Relaxed structures: Mg2SnO4

Shear strain was applied to Mg2SnO4 between [010] and [001]. The strain is the decrease of the right angle between them, in hundredths of a radian. Indices refer to the conventional cell of the ordered crystal (Imma). Only the atoms relaxed in the strained cells.

Mg2SnO4 (Imma), relaxed in PBE (VASP):
{"group": "Imma", "cell": {"a": 6.115, "b": 6.29, "c": 8.689}, "sites": [["Mg", "4c", 0.25, 0.25, 0.25], ["Mg", "4e", 0, 0.25, 0.8621], ["O", "8h", 0, 0.0184, 0.2638], ["O", "8i", 0.235, 0.25, 0.4962], ["Sn", "4b", 0, 0, 0.5]]}

Mg2SnO4 (Imma), relaxed in PBE+D3 (SIESTA):
{"group": "Imma", "cell": {"a": 6.138, "b": 6.321, "c": 8.721}, "sites": [["Mg", "4c", 0.25, 0.25, 0.25], ["Mg", "4e", 0, 0.25, 0.8623], ["O", "8h", 0, 0.0194, 0.2626], ["O", "8i", 0.2363, 0.25, 0.4949], ["Sn", "4b", 0, 0, 0.5]]}

Mg2SnO4 (Imma), +1.5% shear strain between [010] and [001], relaxed in PBE (VASP):
{"group": "C2/m", "cell": {"a": 10.65, "b": 6.115, "c": 6.29, "beta": 125.34}, "sites": [["Mg", "4f", 0.25, 0.25, 0.5], ["Mg", "4i", 0.1379, 0, 0.8898], ["O", "4i", 0.2361, 0.5, 0.2536], ["O", "4i", 0.2363, 0.5, 0.717], ["O", "8j", 0.0038, 0.265, 0.2537], ["Sn", "2b", 0, 0.5, 0], ["Sn", "2d", 0, 0.5, 0.5]]}

Mg2SnO4 (Imma), +1.5% shear strain between [010] and [001], relaxed in PBE+D3 (SIESTA):
{"group": "C2/m", "cell": {"a": 10.694, "b": 6.137, "c": 6.321, "beta": 125.37}, "sites": [["Mg", "4f", 0.25, 0.25, 0.5], ["Mg", "4i", 0.1377, 0, 0.8894], ["O", "4i", 0.2373, 0.5, 0.2559], ["O", "4i", 0.2375, 0.5, 0.7173], ["O", "8j", 0.0051, 0.2637, 0.255], ["Sn", "2b", 0, 0.5, 0], ["Sn", "2d", 0, 0.5, 0.5]]}

Mg2SnO4 (Imma), +3% shear strain between [010] and [001], relaxed in PBE (VASP):
{"group": "C2/m", "cell": {"a": 10.574, "b": 6.115, "c": 6.291, "beta": 124.77}, "sites": [["Mg", "4f", 0.25, 0.25, 0.5], ["Mg", "4i", 0.1378, 0, 0.8916], ["O", "4i", 0.236, 0.5, 0.2526], ["O", "4i", 0.2365, 0.5, 0.7162], ["O", "8j", 0.0038, 0.265, 0.2536], ["Sn", "2b", 0, 0.5, 0], ["Sn", "2d", 0, 0.5, 0.5]]}

Mg2SnO4 (Imma), +3% shear strain between [010] and [001], relaxed in PBE+D3 (SIESTA):
{"group": "C2/m", "cell": {"a": 10.617, "b": 6.137, "c": 6.321, "beta": 124.8}, "sites": [["Mg", "4f", 0.25, 0.25, 0.5], ["Mg", "4i", 0.1377, 0, 0.8911], ["O", "4i", 0.2371, 0.5, 0.255], ["O", "4i", 0.2376, 0.5, 0.7167], ["O", "8j", 0.0051, 0.2637, 0.2548], ["Sn", "2b", 0, 0.5, 0], ["Sn", "2d", 0, 0.5, 0.5]]}

Mg2SnO4 (Imma), +4.5% shear strain between [010] and [001], relaxed in PBE (VASP):
{"group": "C2/m", "cell": {"a": 10.498, "b": 6.115, "c": 6.291, "beta": 124.2}, "sites": [["Mg", "4f", 0.25, 0.25, 0.5], ["Mg", "4i", 0.1378, 0, 0.8935], ["O", "4i", 0.2358, 0.5, 0.2517], ["O", "4i", 0.2366, 0.5, 0.7154], ["O", "8j", 0.0037, 0.265, 0.2534], ["Sn", "2b", 0, 0.5, 0], ["Sn", "2d", 0, 0.5, 0.5]]}

Mg2SnO4 (Imma), +4.5% shear strain between [010] and [001], relaxed in PBE+D3 (SIESTA):
{"group": "C2/m", "cell": {"a": 10.54, "b": 6.137, "c": 6.322, "beta": 124.24}, "sites": [["Mg", "4f", 0.25, 0.25, 0.5], ["Mg", "4i", 0.1377, 0, 0.8929], ["O", "4i", 0.237, 0.5, 0.2542], ["O", "4i", 0.2377, 0.5, 0.7159], ["O", "8j", 0.005, 0.2637, 0.2546], ["Sn", "2b", 0, 0.5, 0], ["Sn", "2d", 0, 0.5, 0.5]]}
